Relaxed structures: Ti2MoGe2

Films of Ti2MoGe2 were cut with (100) or (101) faces. Each has the bulk's composition, and bare surfaces. Indices refer to the conventional cell of the ordered crystal (P4/mbm). The in-plane lattice was held at the bulk's, and all atoms relaxed.

The (100) surface of Ti2MoGe2 (P4/mbm), 13.2 Å film, relaxed in r2SCAN:
20
Lattice="6.6375 0 0 0 3.5321 0 0 0 25.1618" pbc="T T F"
Ge 0.884 1.766 6.467
Ti 5.184 0 6.67
Mo 3.303 1.766 7.602
Ge 5.838 1.766 8.435
Ti 1.213 0 8.659
Ti 4.544 0 9.812
Ge 2.475 1.766 10.022
Mo 0.02 1.766 10.917
Ge 4.217 1.766 11.806
Ti 2.192 0 12.029
Ti 5.511 0 13.133
Ge 0.898 1.766 13.356
Mo 3.339 1.766 14.245
Ge 5.794 1.766 15.14
Ti 1.225 0 15.35
Ti 4.531 0 16.503
Ge 2.519 1.766 16.727
Mo 6.622 1.766 17.559
Ti 1.865 0 18.491
Ge 4.203 1.766 18.695

The (100) surface of Ti2MoGe2 (P4/mbm), 13.2 Å film, relaxed in PBEsol:
20
Lattice="6.607 0 0 0 3.4919 0 0 0 25.1618" pbc="T T F"
Ge 0.88 1.746 6.486
Ti 5.138 0 6.698
Mo 3.294 1.746 7.63
Ge 5.814 1.746 8.458
Ti 1.208 0 8.672
Ti 4.516 0 9.821
Ge 2.46 1.746 10.035
Mo 0.024 1.746 10.926
Ge 4.205 1.746 11.81
Ti 2.192 0 12.035
Ti 5.496 0 13.127
Ge 0.902 1.746 13.351
Mo 3.327 1.746 14.236
Ge 5.764 1.746 15.127
Ti 1.213 0 15.341
Ti 4.511 0 16.489
Ge 2.51 1.746 16.704
Mo 6.597 1.746 17.532
Ti 1.835 0 18.464
Ge 4.183 1.746 18.676

The (101) surface of Ti2MoGe2 (P4/mbm), 12.3 Å film, relaxed in r2SCAN:
40
Lattice="6.6375 0 0 0 7.5188 0 0 0 24.855" pbc="T T F"
Ge 0.966 1.259 6.461
Ti 4.709 5.056 6.772
Ge 5.841 2.83 7.168
Mo 3.352 1.982 7.278
Ge 2.301 4.318 7.711
Ti 2.32 7.018 7.683
Ti 5.435 0.281 8.025
Mo 6.566 4.98 8.62
Ti 1.171 2.316 9.015
Ge 4.123 5.773 9.07
Ti 4.409 3.154 9.469
Ge 0.831 7.2 9.677
Mo 3.3 0.474 10.107
Ge 5.77 1.267 10.488
Ti 2.101 5.201 10.629
Ge 2.413 2.641 11.207
Ti 5.495 6.19 11.164
Mo 6.615 3.423 11.659
Ge 4.173 4.186 12.03
Ti 1.123 0.663 12.201
Ti 4.442 1.591 12.654
Ge 0.855 5.586 12.825
Mo 3.296 6.35 13.196
Ge 5.732 7.131 13.648
Ti 2.176 3.583 13.691
Ti 5.419 4.571 14.226
Ge 2.451 0.986 14.367
Mo 6.619 1.779 14.748
Ge 4.149 2.573 15.178
Ti 1.09 6.618 15.386
Ge 0.804 3.999 15.785
Ti 4.49 7.457 15.84
Mo 3.248 4.793 16.235
Ti 2.116 1.973 16.83
Ge 5.62 5.454 17.143
Ti 5.639 2.755 17.172
Mo 0.033 0.272 17.577
Ge 2.522 6.943 17.687
Ti 1.39 4.717 18.083
Ge 4.285 0.995 18.393

The (101) surface of Ti2MoGe2 (P4/mbm), 12.3 Å film, relaxed in PBEsol:
40
Lattice="6.607 0 0 0 7.473 0 0 0 24.855" pbc="T T F"
Ge 0.973 1.217 6.522
Ti 4.682 5.008 6.824
Ge 5.812 2.787 7.237
Mo 3.346 1.919 7.338
Ge 2.287 4.244 7.737
Ti 2.315 6.921 7.721
Ti 5.405 0.247 8.08
Mo 6.543 4.927 8.658
Ti 1.165 2.273 9.056
Ge 4.104 5.709 9.115
Ti 4.378 3.113 9.507
Ge 0.833 7.135 9.7
Mo 3.287 0.451 10.136
Ge 5.742 1.248 10.512
Ti 2.075 5.137 10.637
Ge 2.399 2.607 11.222
Ti 5.472 6.151 11.18
Mo 6.583 3.396 11.663
Ge 4.154 4.167 12.031
Ti 1.122 0.645 12.197
Ti 4.425 1.595 12.658
Ge 0.851 5.546 12.824
Mo 3.279 6.317 13.192
Ge 5.702 7.106 13.633
Ti 2.168 3.562 13.675
Ti 5.378 4.576 14.218
Ge 2.439 0.992 14.343
Mo 6.59 1.789 14.719
Ge 4.137 2.578 15.155
Ti 1.074 6.6 15.348
Ge 0.801 4.004 15.74
Ti 4.469 7.44 15.798
Mo 3.239 4.786 16.197
Ti 2.101 1.993 16.775
Ti 5.618 2.792 17.134
Ge 5.591 5.469 17.118
Mo 0.043 0.321 17.517
Ge 2.508 6.926 17.618
Ti 1.379 4.705 18.031
Ge 4.277 1.023 18.333
